Al2LaCu (F-43m)

This crystal was built from Mg2LaCu (F-43m) by replacing Mg by Al.

How was it computed?
We optimised the atoms and lattice with plane-wave r2SCAN in our DFT code, keeping the symmetry. For comparison we relaxed it with PBEsol (our DFT code), the machine-learned potential MACE-MPA-0 and LAK (VASP).

Computing times, on virtual CPUs of a shared AMD EPYC server
Method | k-points | One run
r2SCAN (our DFT code) | 9×9×9 | 28 s on 1 CPU
r2SCAN (VASP) | 9×9×9 | not given
PBEsol (our DFT code) | 9×9×9 | 18 s on 1 CPU
LAK (VASP) | 9×9×9 | not given
HSE06 (VASP) | 8×8×8 | not given
MACE-MPA-0 | n/a | under 1 s on 1 CPU
One run is the wall time to compute the 4-atom cell from scratch, at fixed geometry with those k-points, plus any analysis of its bands, orbitals and charges, which differs between methods. HSE06 (VASP) takes its exact exchange from every second k-point along each axis.

A machine-learned potential finds that this structure, once disturbed, distorts and gains at least 149 meV per atom.

Where are the atoms?
The crystal is cubic (F-43m). Its primitive cell in JSON:
{"lattice_angstrom": [[0.0, 3.4094, 3.4094], [3.4094, 0.0, 3.4094], [3.4094, 3.4094, 0.0]], "species": ["Al", "Al", "Cu", "La"], "fractional": [[0.5, 0.5, 0.5], [0.75, 0.75, 0.75], [0.25, 0.25, 0.25], [0.0, 0.0, 0.0]]}

What is known of its stability?
At 0 K, PBEsol finds it unstable against strain.

What does the calculation predict?
Property | Method and value
Formation energy (eV/atom) | r2SCAN gives −0.192, PBEsol gives −0.200, MACE-MPA-0 gives −0.214, LAK gives −0.182
Volume per atom (Å³) | r2SCAN gives 19.82, PBEsol gives 19.34, MACE-MPA-0 gives 19.71, LAK gives 20.58
Highest TO phonon at Γ (cm⁻¹) | PBEsol gives 258, MACE-MPA-0 gives 253

It has no band gap in r2SCAN. It has none in HSE06 either. rMGGAC in the program VASP has no result, as it failed a test of convergence.